Relaxed structures: CsVP2S7

One point defect at a time was put into CsVP2S7: S-on-P antisite; S vacancy (site 2 of 4); S vacancy (site 4 of 4). The perfect cell has 33 atoms. Its lattice was held, and the atoms relaxed.

CsVP2S7 (C2), spin-polarized, relaxed in HSE06:
{"group": "C2", "cell": {"a": 8.629, "b": 9.733, "c": 7.143, "beta": 97.25}, "sites": [["Cs", "2a", 0, 0.9977, 0], ["P", "4c", 0.1975, 0.248, 0.574], ["S", "2b", 0, 0.1183, 0.5], ["S", "4c", 0.1346, 0.4196, 0.7022], ["S", "4c", 0.1638, 0.6299, 0.243], ["S", "4c", 0.1874, 0.7634, 0.6554], ["V", "2b", 0, 0.6015, 0.5]]}

A neutral S-on-P antisite in CsVP2S7 (C2), 33-atom cell, spin-polarized, relaxed in HSE06:
33
Lattice="0 9.7333 0 5.2461 -4.8667 -7.064 -7.6973 0 -7.1193" pbc="T T T"
S -1.419 1.362 -12.558
S -3.88 -0.814 -12.11
S -0.121 -2.371 -11.773
P -4.561 -2.467 -11.181
P -0.25 2.244 -11.154
S 1.162 0.833 -10.702
V -3.003 0.986 -10.686
V 1.361 -3.903 -10.646
S -2.949 5.988 -10.626
P -1.307 -2.485 -10.128
S -1.496 2.52 -9.571
S -5.744 7.442 -9.55
S -1.922 -0.793 -9.246
S 2.774 4.358 -9.185
S -4.602 1.24 -8.848
S -0.267 6.08 -8.842
Cs 0.909 0.094 -7.098
Cs -3.4 4.848 -7.083
Cs -7.452 9.701 -6.938
S -2.221 1.313 -5.405
S 2.104 6.115 -5.353
S -0.487 4.097 -4.958
S -4.592 8.762 -4.899
S 3.228 2.583 -4.63
S -0.899 7.468 -4.612
P -1.21 2.439 -4.072
S 0.399 1.167 -3.477
V 0.47 5.857 -3.511
P 2.045 2.42 -2.992
S -2.168 7.445 -3.011
S -2.464 2.628 -2.493
S 1.434 4.093 -2.056
S -1.144 6.264 -1.723

A neutral S-on-P antisite in CsVP2S7 (C2), 33-atom cell, spin-polarized, relaxed in PBEsol:
33
Lattice="0 9.5093 0 5.2377 -4.7546 -6.7384 -7.6282 0 -6.748" pbc="T T T"
S -1.444 1.381 -11.979
S -3.665 -0.832 -11.61
S -0.138 -2.386 -11.287
P -4.47 -2.447 -10.677
P -0.164 2.032 -10.491
V -2.948 0.958 -10.172
V 1.403 -3.789 -10.119
S 1.088 0.558 -10.004
S -2.926 5.709 -10.047
P -1.304 -2.475 -9.614
S -5.715 7.324 -9.099
S -1.528 2.423 -8.993
S -2.001 -0.781 -8.734
S 2.868 4.446 -8.718
S -4.487 1.232 -8.344
S -0.173 5.942 -8.322
Cs 0.943 0.139 -6.638
Cs -3.356 4.83 -6.588
Cs -7.286 9.401 -6.522
S -2.259 1.286 -5.216
S 2.092 5.954 -5.244
S -0.342 3.987 -4.839
S -0.84 7.322 -4.566
S 3.186 2.461 -4.51
S -4.399 8.474 -4.544
P -1.213 2.41 -3.89
V 0.446 5.774 -3.453
S 0.347 1.09 -3.184
S -2.234 7.41 -2.973
P 2.009 2.384 -2.837
S -2.519 2.733 -2.373
S 1.447 4.11 -1.949
S -1.059 6.208 -1.732

A neutral S-on-P antisite in CsVP2S7 (C2), 33-atom cell, spin-polarized, relaxed in r2SCAN:
33
Lattice="0 9.6645 0 5.2655 -4.8323 -6.856 -7.7147 0 -6.9014" pbc="T T T"
S -1.506 1.361 -12.182
S -3.817 -0.842 -11.803
S -0.163 -2.437 -11.499
P -4.561 -2.485 -10.866
P -0.197 2.103 -10.754
V -3.012 0.969 -10.404
V 1.39 -3.861 -10.318
S 1.054 0.618 -10.343
S -2.961 5.872 -10.284
P -1.32 -2.508 -9.827
S -1.536 2.439 -9.224
S -5.731 7.412 -9.24
S -1.972 -0.782 -8.981
S 2.827 4.456 -8.845
S -4.576 1.236 -8.549
S -0.243 6.082 -8.496
Cs 0.938 0.146 -6.868
Cs -3.372 4.858 -6.817
Cs -7.432 9.59 -6.713
S -2.234 1.304 -5.311
S 2.125 6.068 -5.286
S -0.413 4.065 -4.893
S -4.57 8.621 -4.698
S 3.208 2.535 -4.537
S -0.828 7.5 -4.522
P -1.227 2.452 -3.99
V 0.442 5.862 -3.446
S 0.37 1.15 -3.32
P 2.024 2.409 -2.874
S -2.181 7.502 -2.929
S -2.506 2.734 -2.448
S 1.461 4.1 -1.957
S -1.115 6.293 -1.651

A neutral S vacancy (site 2 of 4) in CsVP2S7 (C2), 33-atom cell, spin-polarized, relaxed in HSE06:
32
Lattice="0 9.7333 0 5.2461 -4.8667 -7.064 -7.6973 0 -7.1193" pbc="T T T"
S -1.289 1.292 -12.426
S -3.853 -0.79 -12.062
S -4.307 2.632 -11.679
S -0.034 -2.183 -11.649
P -4.525 -2.484 -11.184
P -0.227 2.381 -11.1
S -2.868 5.987 -10.714
V -2.941 0.967 -10.596
P -1.292 -2.48 -10.065
S -1.417 2.496 -9.463
S -5.687 7.404 -9.536
S -1.974 -0.854 -9.118
S -4.614 1.234 -8.829
S -0.24 6.037 -8.836
Cs 1.058 -0.187 -7.208
Cs -3.436 4.926 -7.137
S -2.229 1.275 -5.425
S 2.131 6.105 -5.346
S -4.809 8.949 -4.95
S -0.749 4.157 -4.818
S -0.936 7.394 -4.755
P -1.169 2.338 -4.076
V -3.93 1.041 -3.657
S 0.542 1.137 -3.733
S -3.781 6.102 -3.57
V 0.409 5.936 -3.493
P -2.249 7.598 -3.148
P 2.097 2.429 -3.012
S -2.299 2.188 -2.371
S 1.341 4.032 -2.08
S -1.191 6.472 -1.736
Cs -0.02 9.599 -0.104

A neutral S vacancy (site 2 of 4) in CsVP2S7 (C2), 33-atom cell, spin-polarized, relaxed in PBEsol:
32
Lattice="0 9.5093 0 5.2377 -4.7546 -6.7384 -7.6282 0 -6.748" pbc="T T T"
S -1.298 1.211 -11.893
S -3.765 -0.75 -11.518
S 0.054 -2.112 -11.092
S -4.207 2.612 -11.142
P -4.449 -2.447 -10.632
P -0.208 2.317 -10.593
S -2.797 5.763 -10.201
V -2.892 0.956 -10.057
P -1.233 -2.443 -9.522
S -5.608 7.25 -8.963
S -1.378 2.445 -8.932
S -1.988 -0.83 -8.58
S -4.514 1.23 -8.285
S -0.153 5.826 -8.324
Cs 1.089 -0.239 -6.915
Cs -3.438 4.782 -6.819
S -2.236 1.232 -5.238
S 2.074 5.914 -5.127
S -4.739 8.757 -4.796
S -0.802 4.151 -4.574
S -0.902 7.244 -4.595
P -1.155 2.285 -3.88
S 0.577 1.062 -3.621
V -3.875 0.975 -3.471
S -3.73 5.927 -3.403
V 0.432 5.851 -3.289
P -2.249 7.485 -3.005
P 2.094 2.39 -2.861
S -2.257 2.056 -2.152
S 1.23 3.967 -1.931
S -1.144 6.412 -1.569
Cs 0.011 -0.026 -0.133

A neutral S vacancy (site 2 of 4) in CsVP2S7 (C2), 33-atom cell, spin-polarized, relaxed in r2SCAN:
32
Lattice="0 9.6645 0 5.2655 -4.8323 -6.856 -7.7147 0 -6.9014" pbc="T T T"
S -1.298 1.296 -12.121
S -3.835 -0.783 -11.742
S -0.058 -2.139 -11.353
P -4.532 -2.472 -10.871
P -0.225 2.365 -10.787
S -2.869 5.913 -10.393
V -2.943 0.982 -10.277
P -1.292 -2.467 -9.741
S -5.684 7.36 -9.208
S -1.418 2.506 -9.147
S -1.998 -0.847 -8.796
S -4.603 1.227 -8.476
S -0.21 5.989 -8.532
Cs 1.041 -0.191 -6.97
Cs -3.432 4.916 -6.918
S -2.219 1.266 -5.356
S 2.127 6.062 -5.252
S -4.767 8.879 -4.848
S -0.683 4.117 -4.737
S -0.953 7.352 -4.622
S 3.372 2.617 -4.449
P -1.159 2.313 -3.991
V -3.941 1.074 -3.599
S 0.539 1.085 -3.584
V 0.422 5.899 -3.38
S -3.807 6.028 -3.44
P -2.252 7.522 -2.992
P 2.1 2.402 -2.874
S -2.317 2.204 -2.296
S 1.322 4.006 -1.956
S -1.185 6.371 -1.607
Cs -0.031 9.554 -0.103

A neutral S vacancy (site 4 of 4) in CsVP2S7 (C2), 33-atom cell, spin-polarized, relaxed in HSE06:
32
Lattice="0 9.7333 0 5.2461 -4.8667 -7.064 -7.6973 0 -7.1193" pbc="T T T"
Cs -2.437 4.79 -14.113
S -1.284 1.195 -12.541
S -3.861 -0.825 -12.082
S -0.112 -2.365 -11.813
P -0.239 2.349 -11.271
P -4.565 -2.472 -11.154
V -2.944 0.975 -10.691
S 1.382 1.111 -10.636
S -2.92 6.027 -10.542
P -1.26 -2.427 -10.156
S -1.439 2.619 -9.669
S -5.803 7.433 -9.575
S -1.828 -0.728 -9.25
S 2.309 4.064 -9.227
S -0.153 -3.553 -8.875
S -4.499 1.269 -8.819
Cs -3.305 4.795 -7.059
Cs 0.878 0.329 -6.91
S 2.144 6.116 -5.365
S -4.736 8.815 -5.202
S -2.253 1.422 -5.12
S -0.41 4.038 -4.976
S -1.019 7.483 -4.687
S 3.24 2.51 -4.644
V -3.957 0.768 -3.686
P -1.226 2.605 -3.705
V 0.423 5.804 -3.603
S 0.417 1.181 -3.396
P -2.233 7.258 -3.098
P 2.086 2.395 -2.964
S 1.533 4.126 -2.098
S -1.225 6.086 -1.798

A neutral S vacancy (site 4 of 4) in CsVP2S7 (C2), 33-atom cell, spin-polarized, relaxed in PBEsol:
32
Lattice="0 9.5093 0 5.2377 -4.7546 -6.7384 -7.6282 0 -6.748" pbc="T T T"
Cs -2.386 4.614 -13.281
S -1.274 1.157 -12.066
S -3.708 -0.814 -11.566
S -0.144 -2.372 -11.381
P -0.197 2.293 -10.791
P -4.507 -2.411 -10.601
V -2.905 1.005 -10.232
S 1.36 1.011 -10.027
S -2.887 5.851 -9.91
P -1.206 -2.344 -9.649
S -1.457 2.66 -9.239
S -5.79 7.331 -9.048
S -1.731 -0.588 -8.804
S 2.279 4.036 -8.741
S -6.052 4.129 -8.691
S -0.028 -3.41 -8.372
S -4.373 1.237 -8.331
Cs -3.218 4.638 -6.609
Cs 0.924 0.21 -6.5
S 2.101 5.949 -5.173
S -4.534 8.576 -5.059
S -2.227 1.342 -4.969
S -0.316 3.927 -4.748
S 3.15 2.436 -4.534
S -1.038 7.287 -4.528
V -3.935 0.766 -3.555
P -1.267 2.524 -3.504
V 0.418 5.71 -3.435
S 0.379 1.101 -3.091
P -2.239 7.087 -2.904
P 2.061 2.358 -2.79
S -1.168 5.937 -1.621

A neutral S vacancy (site 4 of 4) in CsVP2S7 (C2), 33-atom cell, spin-polarized, relaxed in r2SCAN:
32
Lattice="0 9.6645 0 5.2655 -4.8323 -6.856 -7.7147 0 -6.9014" pbc="T T T"
Cs -2.44 4.717 -13.667
S -1.283 1.192 -12.237
S -3.851 -0.81 -11.772
S -0.122 -2.335 -11.51
P -0.227 2.339 -10.967
P -4.571 -2.453 -10.847
V -2.942 0.997 -10.378
S 1.389 1.082 -10.292
S -2.917 5.959 -10.238
P -1.252 -2.41 -9.836
S -1.432 2.635 -9.364
S -5.794 7.4 -9.251
S -1.863 -0.717 -8.939
S 2.31 4.063 -8.909
S -0.128 -3.507 -8.546
S -4.495 1.266 -8.479
Cs -3.3 4.776 -6.845
Cs 0.89 0.251 -6.723
S 2.137 6.069 -5.269
S -4.698 8.75 -5.105
S -2.248 1.369 -5.047
S -0.406 4.011 -4.846
S -1.032 7.433 -4.57
S 3.227 2.503 -4.536
V -3.953 0.784 -3.591
P -1.253 2.557 -3.611
V 0.43 5.785 -3.485
S 0.417 1.14 -3.264
P -2.237 7.208 -2.965
P 2.087 2.374 -2.837
S 1.517 4.105 -1.978
S -1.214 6.058 -1.657
